Relaxed structures: Ga2B4As3Sb3

In Ga2B4As3Sb3, every Sb atom was replaced by N or Bi. Each began in the structure of Ga2B4As3Sb3, and the atoms and the lattice relaxed within its symmetry.

Ga2B4As3Sb3 (P3m1), relaxed in r2SCAN:
{"group": "P3m1", "cell": {"a": 3.754, "c": 18.555}, "sites": [["As", "1a", 0, 0, 0.9891], ["As", "1b", "1/3", "2/3", 0.661], ["As", "1c", "2/3", "1/3", 0.8078], ["B", "1a", 0, 0, 0.3864], ["B", "1b", "1/3", "2/3", 0.5495], ["B", "1c", "2/3", "1/3", 0.2235], ["B", "1c", "2/3", "1/3", 0.6962], ["Ga", "1a", 0, 0, 0.8583], ["Ga", "1b", "1/3", "2/3", 0.0402], ["Sb", "1a", 0, 0, 0.509], ["Sb", "1b", "1/3", "2/3", 0.1828], ["Sb", "1c", "2/3", "1/3", 0.3462]]}

Ga2B4As3Sb3 (P3m1), relaxed in PBEsol:
{"group": "P3m1", "cell": {"a": 3.735, "c": 18.501}, "sites": [["As", "1a", 0, 0, 0.9891], ["As", "1b", "1/3", "2/3", 0.6607], ["As", "1c", "2/3", "1/3", 0.8068], ["B", "1a", 0, 0, 0.3865], ["B", "1b", "1/3", "2/3", 0.5491], ["B", "1c", "2/3", "1/3", 0.2241], ["B", "1c", "2/3", "1/3", 0.6952], ["Ga", "1a", 0, 0, 0.8583], ["Ga", "1b", "1/3", "2/3", 0.0411], ["Sb", "1a", 0, 0, 0.5089], ["Sb", "1b", "1/3", "2/3", 0.1836], ["Sb", "1c", "2/3", "1/3", 0.3465]]}

Ga2B4As3N3 (P3m1), unstable to distortion according to a learned potential, relaxed in PBEsol:
{"group": "P3m1", "cell": {"a": 2.742, "c": 20.527}, "sites": [["As", "1a", 0, 0, 0.016], ["As", "1b", "1/3", "2/3", 0.5858], ["As", "1c", "2/3", "1/3", 0.7376], ["B", "1a", 0, 0, 0.3815], ["B", "1b", "1/3", "2/3", 0.4816], ["B", "1c", "2/3", "1/3", 0.2803], ["B", "1c", "2/3", "1/3", 0.64], ["Ga", "1a", 0, 0, 0.8916], ["Ga", "1b", "1/3", "2/3", 0.1579], ["N", "1a", 0, 0, 0.4598], ["N", "1b", "1/3", "2/3", 0.259], ["N", "1c", "2/3", "1/3", 0.3589]]}

Ga2B4As3Bi3 (P3m1), relaxed in PBEsol:
{"group": "P3m1", "cell": {"a": 3.828, "c": 18.857}, "sites": [["As", "1a", 0, 0, 0.985], ["As", "1b", "1/3", "2/3", 0.6651], ["As", "1c", "2/3", "1/3", 0.8078], ["B", "1a", 0, 0, 0.3888], ["B", "1b", "1/3", "2/3", 0.5565], ["B", "1c", "2/3", "1/3", 0.2212], ["B", "1c", "2/3", "1/3", 0.6983], ["Bi", "1a", 0, 0, 0.5136], ["Bi", "1b", "1/3", "2/3", 0.1782], ["Bi", "1c", "2/3", "1/3", 0.3464], ["Ga", "1a", 0, 0, 0.8558], ["Ga", "1b", "1/3", "2/3", 0.0332]]}

Ga2B4As3Bi3 (P3m1), held on the lattice of Ga2B4As3Sb3, relaxed in r2SCAN:
{"group": "P3m1", "cell": {"a": 3.754, "c": 18.556}, "sites": [["As", "1a", 0, 0, 0.9851], ["As", "1b", "1/3", "2/3", 0.6655], ["As", "1c", "2/3", "1/3", 0.8087], ["B", "1a", 0, 0, 0.3884], ["B", "1b", "1/3", "2/3", 0.5565], ["B", "1c", "2/3", "1/3", 0.2206], ["B", "1c", "2/3", "1/3", 0.6988], ["Bi", "1a", 0, 0, 0.5133], ["Bi", "1b", "1/3", "2/3", 0.1771], ["Bi", "1c", "2/3", "1/3", 0.3457], ["Ga", "1a", 0, 0, 0.8568], ["Ga", "1b", "1/3", "2/3", 0.0335]]}

Ga2B4As3Bi3 (P3m1), held on the lattice of Ga2B4As3Sb3, relaxed in PBEsol:
{"group": "P3m1", "cell": {"a": 3.735, "c": 18.501}, "sites": [["As", "1a", 0, 0, 0.9851], ["As", "1b", "1/3", "2/3", 0.6654], ["As", "1c", "2/3", "1/3", 0.8077], ["B", "1a", 0, 0, 0.3887], ["B", "1b", "1/3", "2/3", 0.5563], ["B", "1c", "2/3", "1/3", 0.2212], ["B", "1c", "2/3", "1/3", 0.6977], ["Bi", "1a", 0, 0, 0.5132], ["Bi", "1b", "1/3", "2/3", 0.1778], ["Bi", "1c", "2/3", "1/3", 0.346], ["Ga", "1a", 0, 0, 0.8567], ["Ga", "1b", "1/3", "2/3", 0.0344]]}
